Crystal record: MgHfAs2 (I-42d)

This crystal was modelled from MgSiN2 (I-42d) by replacing N by As, then replacing Si by Hf.

How was it computed?
VASP relaxed the cell in PBE, with PBE PAW potentials (Mg, As, Hf_pv), a 450 eV cutoff, Gaussian smearing of 0.02 eV. That geometry also served for the hybrid HSE06@PBE (GPAW). A copy was also relaxed with the machine-learned potential PET-OMat-S.

Computing times, on virtual CPUs of a shared server
Method | k-points | One run
PBE (VASP) | 6×6×6 | not given
GLLB-SC (GPAW) | 6×6×6 | 3.4 min on 2 CPUs
HSE06@PBE (GPAW) | 3×3×3 | 2.9 min on 2 CPUs
PET-OMat-S | n/a | under 1 s on 1 CPU
One run is the wall time to compute the 8-atom cell from scratch, at fixed geometry with those k-points, plus any analysis of its bands, orbitals and charges, which differs between methods.

The HSE06@PBE k-mesh misses a band edge, which was reached by a step of 0.10 eV along the PBE bands.

Where are the atoms?
data_MgHfAs2
_symmetry_space_group_name_H-M 'I-42d'
_symmetry_Int_Tables_number 122
_cell_length_a 6.106
_cell_length_b 6.106
_cell_length_c 11.996
_cell_angle_alpha 90
_cell_angle_beta 90
_cell_angle_gamma 90
loop_
_atom_site_label
_atom_site_fract_x
_atom_site_fract_y
_atom_site_fract_z
As1 0.25 0.2394 0.375
Mg1 0 0 0
Hf1 0 0 0.5

Hf has 4 As at 2.59 Å; Mg has 4 As at 2.67 Å.

What does the calculation predict?
Band gap (eV): PBE gives 1.21, HSE06@PBE gives 1.89
Formation energy (eV/atom): PBE gives −0.499, PET-OMat-S gives −0.490
Volume per atom (Å³): PBE gives 27.95, PET-OMat-S gives 27.98
Bulk modulus (GPa): PBE gives 53, PET-OMat-S gives 54
Harmonic-mean electron mass (m_e): PBE gives 0.864

In PBE the gap is indirect; the valence edge is mainly As p and Hf d; the conduction edge is mainly Hf d.

What is known of its stability?
At 0 K, PBE finds no imaginary vibration at the zone centre.